Relaxed structures: RhIn

In RhIn, every In atom was replaced by Mg, Al, Mn or Fe. Each began in the structure of RhIn, and the atoms and the lattice relaxed within its symmetry.

RhAl (Pm-3m), held on the lattice of RhIn, relaxed in PBEsol (VASP):
{"group": "Pm-3m", "cell": {"a": 3.19}, "sites": [["Al", "1a", 0, 0, 0], ["Rh", "1b", 0.5, 0.5, 0.5]]}
